Relaxed structures: Zn3GaAl

In Zn3GaAl, every Ga atom was replaced by Si, Ge or In. Each began in the structure of Zn3GaAl, and the atoms and the lattice relaxed within its symmetry.

Zn3GaAl (P63mc), relaxed in PBEsol (our DFT code):
{"group": "P6_3mc", "cell": {"a": 2.802, "c": 22.365}, "sites": [["Al", "2b", "1/3", "2/3", 0.4018], ["Ga", "2a", 0, 0, 0.199], ["Zn", "2a", 0, 0, 0.001], ["Zn", "2b", "1/3", "2/3", 0.0967], ["Zn", "2b", "1/3", "2/3", 0.8025]]}

Zn3GaAl (P63mc), relaxed in SG4 (VASP):
{"group": "P6_3mc", "cell": {"a": 2.801, "c": 22.411}, "sites": [["Al", "2b", "1/3", "2/3", 0.4017], ["Ga", "2a", 0, 0, 0.1991], ["Zn", "2a", 0, 0, 0.001], ["Zn", "2b", "1/3", "2/3", 0.0969], ["Zn", "2b", "1/3", "2/3", 0.8023]]}

Zn3SiAl (P63mc), unstable to distortion according to a learned potential, relaxed in PBEsol (our DFT code):
{"group": "P6_3mc", "cell": {"a": 2.803, "c": 21.696}, "sites": [["Al", "2b", "1/3", "2/3", 0.4002], ["Si", "2a", 0, 0, 0.1995], ["Zn", "2a", 0, 0, 0.002], ["Zn", "2b", "1/3", "2/3", 0.1008], ["Zn", "2b", "1/3", "2/3", 0.7985]]}

Zn3SiAl (P63mc), unstable to distortion according to a learned potential, relaxed in SG4 (VASP):
{"group": "P6_3mc", "cell": {"a": 2.799, "c": 21.743}, "sites": [["Al", "2b", "1/3", "2/3", 0.4], ["Si", "2a", 0, 0, 0.1996], ["Zn", "2a", 0, 0, 0.0021], ["Zn", "2b", "1/3", "2/3", 0.101], ["Zn", "2b", "1/3", "2/3", 0.7982]]}

Zn3GeAl (P63mc), unstable to distortion according to a learned potential, relaxed in PBEsol (our DFT code):
{"group": "P6_3mc", "cell": {"a": 2.88, "c": 21.719}, "sites": [["Al", "2b", "1/3", "2/3", 0.4016], ["Ge", "2a", 0, 0, 0.1996], ["Zn", "2a", 0, 0, 0.0009], ["Zn", "2b", "1/3", "2/3", 0.0962], ["Zn", "2b", "1/3", "2/3", 0.8027]]}

Zn3GeAl (P63mc), unstable to distortion according to a learned potential, relaxed in SG4 (VASP):
{"group": "P6_3mc", "cell": {"a": 2.864, "c": 21.898}, "sites": [["Al", "2b", "1/3", "2/3", 0.4014], ["Ge", "2a", 0, 0, 0.1996], ["Zn", "2a", 0, 0, 0.0009], ["Zn", "2b", "1/3", "2/3", 0.0968], ["Zn", "2b", "1/3", "2/3", 0.8023]]}

Zn3InAl (P63mc), relaxed in PBEsol (our DFT code):
{"group": "P6_3mc", "cell": {"a": 2.97, "c": 22.332}, "sites": [["Al", "2b", "1/3", "2/3", 0.4041], ["In", "2a", 0, 0, 0.1994], ["Zn", "2a", 0, 0, 0.4988], ["Zn", "2b", "1/3", "2/3", 0.0884], ["Zn", "2b", "1/3", "2/3", 0.8102]]}

Zn3InAl (P63mc), relaxed in SG4 (VASP):
{"group": "P6_3mc", "cell": {"a": 2.961, "c": 22.435}, "sites": [["Al", "2b", "1/3", "2/3", 0.4039], ["In", "2a", 0, 0, 0.1994], ["Zn", "2a", 0, 0, 0.4989], ["Zn", "2b", "1/3", "2/3", 0.089], ["Zn", "2b", "1/3", "2/3", 0.8097]]}

Zn3SiAl (P63mc), held on the lattice of Zn3GaAl, relaxed in r2SCAN (our DFT code) (doubtful):
{"group": "P6_3mc", "cell": {"a": 2.809, "c": 22.392}, "sites": [["Al", "2b", "1/3", "2/3", 0.4004], ["Si", "2a", 0, 0, 0.1991], ["Zn", "2a", 0, 0, 0.002], ["Zn", "2b", "1/3", "2/3", 0.1006], ["Zn", "2b", "1/3", "2/3", 0.7989]]}

Zn3SiAl (P63mc), held on the lattice of Zn3GaAl, relaxed in PBEsol (our DFT code):
{"group": "P6_3mc", "cell": {"a": 2.804, "c": 22.338}, "sites": [["Al", "2b", "1/3", "2/3", 0.4006], ["Si", "2a", 0, 0, 0.199], ["Zn", "2a", 0, 0, 0.0024], ["Zn", "2b", "1/3", "2/3", 0.1006], ["Zn", "2b", "1/3", "2/3", 0.7985]]}

Zn3SiAl (P63mc), held on the lattice of Zn3GaAl, relaxed in SG4 (VASP):
{"group": "P6_3mc", "cell": {"a": 2.803, "c": 22.372}, "sites": [["Al", "2b", "1/3", "2/3", 0.4004], ["Si", "2a", 0, 0, 0.1991], ["Zn", "2a", 0, 0, 0.0023], ["Zn", "2b", "1/3", "2/3", 0.1009], ["Zn", "2b", "1/3", "2/3", 0.7982]]}
